Relaxed structures: LaY5Al2O12

In LaY5Al2O12, every Y atom was replaced by Sc, Lu or Bi. Each began in the structure of LaY5Al2O12, and the atoms and the lattice relaxed within its symmetry.

LaSc5Al2O12 (Cm), unstable to distortion according to a learned potential, relaxed in PBEsol (VASP):
{"group": "Cm", "cell": {"a": 10.759, "b": 8.311, "c": 5.161, "beta": 90.94}, "sites": [["Al", "2a", 0.1943, 0, 0.4986], ["Al", "2a", 0.3143, 0.5, 0], ["La", "2a", 0.1098, 0.5, 0.4332], ["O", "2a", 0.0497, 0, 0.662], ["O", "2a", 0.2117, 0, 0.1551], ["O", "2a", 0.308, 0.5, 0.6599], ["O", "2a", 0.4621, 0.5, 0.1602], ["O", "4b", 0.0045, 0.3308, 0.7166], ["O", "4b", 0.238, 0.3351, 0.1483], ["O", "4b", 0.2638, 0.164, 0.6644], ["O", "4b", 0.476, 0.1689, 0.1934], ["Sc", "2a", 0.3908, 0, 0.9265], ["Sc", "4b", 0.1009, 0.1885, 0.9717], ["Sc", "4b", 0.3965, 0.3044, 0.4718]]}

LaLu5Al2O12 (Cm), relaxed in PBEsol (VASP):
{"group": "Cm", "cell": {"a": 11.021, "b": 8.654, "c": 5.328, "beta": 90.44}, "sites": [["Al", "2a", 0.1927, 0, 0.5025], ["Al", "2a", 0.3129, 0.5, 0.0035], ["La", "2a", 0.1076, 0.5, 0.432], ["Lu", "2a", 0.3918, 0, 0.9288], ["Lu", "4b", 0.1039, 0.1902, 0.9699], ["Lu", "4b", 0.3949, 0.307, 0.47], ["O", "2a", 0.045, 0, 0.6395], ["O", "2a", 0.2133, 0, 0.1707], ["O", "2a", 0.2992, 0.5, 0.6741], ["O", "2a", 0.4611, 0.5, 0.142], ["O", "4b", 0.0063, 0.3349, 0.7103], ["O", "4b", 0.2424, 0.3403, 0.1556], ["O", "4b", 0.2592, 0.1583, 0.6666], ["O", "4b", 0.4815, 0.1653, 0.195]]}

LaBi5Al2O12 (Cm), unstable to distortion according to a learned potential, relaxed in PBEsol (VASP):
{"group": "Cm", "cell": {"a": 11.547, "b": 9.118, "c": 5.599, "beta": 90.39}, "sites": [["Al", "2a", 0.1979, 0, 0.4993], ["Al", "2a", 0.3082, 0.5, 0.9904], ["Bi", "2a", 0.3946, 0, 0.0605], ["Bi", "4b", 0.1015, 0.1871, 0.0353], ["Bi", "4b", 0.3898, 0.3049, 0.5306], ["La", "2a", 0.1104, 0.5, 0.5641], ["O", "2a", 0.0609, 0, 0.3538], ["O", "2a", 0.2109, 0, 0.812], ["O", "2a", 0.2767, 0.5, 0.2985], ["O", "2a", 0.4573, 0.5, 0.905], ["O", "4b", 0.0093, 0.3402, 0.2901], ["O", "4b", 0.2434, 0.3495, 0.8297], ["O", "4b", 0.2643, 0.1557, 0.3627], ["O", "4b", 0.4833, 0.1597, 0.7958]]}

LaSc5Al2O12 (Cm), held on the lattice of LaY5Al2O12, relaxed in r2SCAN (VASP):
{"group": "Cm", "cell": {"a": 11.245, "b": 8.844, "c": 5.407, "beta": 90.38}, "sites": [["Al", "2a", 0.1993, 0, 0.515], ["Al", "2a", 0.3045, 0.5, 0.999], ["La", "2a", 0.1075, 0.5, 0.4143], ["O", "2a", 0.0696, 0, 0.7066], ["O", "2a", 0.1839, 0, 0.1854], ["O", "2a", 0.3135, 0.5, 0.6667], ["O", "2a", 0.4341, 0.5, 0.1938], ["O", "4b", 0.0142, 0.3288, 0.7101], ["O", "4b", 0.2236, 0.342, 0.1235], ["O", "4b", 0.2834, 0.1509, 0.6467], ["O", "4b", 0.4745, 0.1732, 0.1923], ["Sc", "2a", 0.4049, 0, 0.887], ["Sc", "4b", 0.0976, 0.1892, 0.9845], ["Sc", "4b", 0.3982, 0.3018, 0.4728]]}

LaSc5Al2O12 (Cm), held on the lattice of LaY5Al2O12, relaxed in PBEsol (VASP):
{"group": "Cm", "cell": {"a": 11.173, "b": 8.79, "c": 5.383, "beta": 90.36}, "sites": [["Al", "2a", 0.199, 0, 0.5117], ["Al", "2a", 0.3044, 0.5, 0.9977], ["La", "2a", 0.1076, 0.5, 0.4131], ["O", "2a", 0.0661, 0, 0.7004], ["O", "2a", 0.1854, 0, 0.179], ["O", "2a", 0.3124, 0.5, 0.6621], ["O", "2a", 0.4372, 0.5, 0.1891], ["O", "4b", 0.0141, 0.3296, 0.7124], ["O", "4b", 0.2222, 0.3411, 0.1238], ["O", "4b", 0.2847, 0.1511, 0.6471], ["O", "4b", 0.4751, 0.1748, 0.196], ["Sc", "2a", 0.4034, 0, 0.8829], ["Sc", "4b", 0.0955, 0.189, 0.9885], ["Sc", "4b", 0.4006, 0.3025, 0.4782]]}
